Computed properties of HfNb3CN2 (Imm2)

The starting structure is that of Nb4N3 (I4/mmm), with 1/4 of the Nb replaced by Hf and 1/3 of the N replaced by C in one ordered arrangement.

Our DFT code relaxed the cell in r2SCAN, with our DFT code's soft PAW datasets, plane waves to 500 eV, Gaussian smearing of 0.1 eV. A copy was also relaxed with PBEsol (our DFT code) and the machine-learned potential MACE-MPA-0.

Computing times, on virtual CPUs of a shared AMD EPYC server
Method | k-points | One run
r2SCAN (our DFT code) | 12×12×12 | 2.9 min on 1 CPU
r2SCAN (VASP) | 12×12×12 | not given
PBEsol (our DFT code) | 12×12×12 | 98 s on 1 CPU
r2SCAN+rVV10 (our DFT code) | 12×12×12 | 2.2 min on 1 CPU
HSE06 (our DFT code) | 11×11×11 | 44 s on 16 CPUs
MACE-MPA-0 | n/a | under 1 s on 1 CPU
One run is the wall time to compute the 7-atom cell from scratch, at fixed geometry with those k-points, plus any analysis of its bands, orbitals and charges, which differs between methods.

The formation energy's elemental references include diamond-cubic C. The density of states is a broadened average over interpolated bands, and can be 20% or more from the value at the Fermi level itself.

Orthorhombic, Imm2 (No. 44), with a = 4.446 Å, b = 4.471 Å, c = 8.804 Å
C 2b (1/2, 0, 0.252)
N 2b (0, 1/2, 0.253), 2a (0, 0, 0.997)
Nb 2b (1/2, 0, 0.498), 2a (0, 0, 0.242), 2b (1/2, 0, 0.003)
Hf 2a (0, 0, 0.755)

Formation energy (eV/atom): r2SCAN gives −1.113, PBEsol gives −1.103, MACE-MPA-0 gives −0.951
Volume per atom (Å³): r2SCAN gives 12.50, PBEsol gives 12.26, MACE-MPA-0 gives 12.54
Bulk modulus (GPa): PBEsol gives 268, MACE-MPA-0 gives 257
Density of states at E_F (states/eV per atom): r2SCAN gives 0.42, PBEsol gives 0.44
Shear modulus (GPa): PBEsol gives 152, MACE-MPA-0 gives 113
Debye temperature from elasticity (K): PBEsol gives 571, MACE-MPA-0 gives 497
Highest phonon at Γ (cm⁻¹): PBEsol gives 665, MACE-MPA-0 gives 558

It has no band gap in r2SCAN, and the states at the Fermi level are mainly Nb d. It has none in HSE06 either.

At 0 K, PBEsol finds no imaginary vibration at the zone centre.